AuLi7O4 (R-3m)

This crystal was built from AgCu7O4 (R-3m; itself made from Cu2O by substitution) by replacing Cu by Li, then replacing Ag by Au.

The geometry is from PBE (VASP, 520 eV cutoff) under symmetry constraints. Single-point runs followed with the hybrid PBE0@PBE (GPAW) and r2SCAN (VASP). Values from the machine-learned potential MACE-MPA-0 follow a separate relaxation.

Computing times, on virtual CPUs of a shared server
Method | k-points | One run
PBE (VASP) | 5×5×5 | not given
r2SCAN (VASP) | 5×5×5 | not given
PBE0@PBE (GPAW) | 3×3×3 | 2.8 min on 2 CPUs
MACE-MPA-0 | n/a | under 1 s on 1 CPU
One run is the wall time to compute the 12-atom cell from scratch, at fixed geometry with those k-points, plus any analysis of its bands, orbitals and charges, which differs between methods.

A machine-learned potential finds that this structure, once disturbed, distorts and gains at least 141 meV per atom. In PBE, the conduction edge lies off the points of symmetry and was only roughly located, which at times puts the electron mass 10% or more off. In PBE, the valence edge lies off the points of symmetry and was only roughly located, which at times puts the hole mass 10% or more off.

Property | Method and value
Band gap (eV) | PBE gives 2.59, PBE0@PBE gives 4.62, r2SCAN gives 2.97
Formation energy (eV/atom) | PBE gives −1.452, MACE-MPA-0 gives −1.465
Volume per atom (Å³) | PBE gives 12.86, MACE-MPA-0 gives 13.30
Harmonic-mean electron mass (m_e) | PBE gives 1.604
Harmonic-mean hole mass (m_e) | PBE gives 2.23

In PBE the gap is indirect; the valence edge is mainly O p.

At 0 K, MACE-MPA-0 finds it unstable, with imaginary vibration at the zone centre (down to 116i cm⁻¹).

Trigonal, R-3m (No. 166, hexagonal axes), with a = 6.052 Å, c = 14.589 Å
O 6c (0, 0, 0.1233), 6c (0, 0, 0.3603)
Li 9d (0, 1/2, 1/2), 3a (0, 0, 0), 9e (0, 1/2, 0)
Au 3b (0, 0, 1/2)